Relaxed structures: NiTiO3

In NiTiO3, a fraction x of the Ni atoms was replaced by Co. Every composition used one cell of 10 atoms with 2 of these sites, and the atoms and the lattice relaxed.

CoNiTi2O6 (R3), spin-polarized, not the ground state, relaxed in r2SCAN:
{"group": "R3", "cell": {"a": 5.041, "c": 13.775}, "sites": [["Co", "3a", 0, 0, 0.3554], ["Ni", "3a", 0, 0, 0.6496], ["O", "9b", 0.0189, 0.3713, 0.4188], ["O", "9b", 0.0323, 0.6801, 0.9126], ["Ti", "3a", 0, 0, 0.1443], ["Ti", "3a", 0, 0, 0.8564]]}

CoTiO3 (R-3), spin-polarized, relaxed in r2SCAN:
{"group": "R-3", "cell": {"a": 5.051, "c": 13.837}, "sites": [["Co", "6c", 0, 0, 0.3553], ["O", "18f", 0.0175, 0.7028, 0.7535], ["Ti", "6c", 0, 0, 0.1447]]}
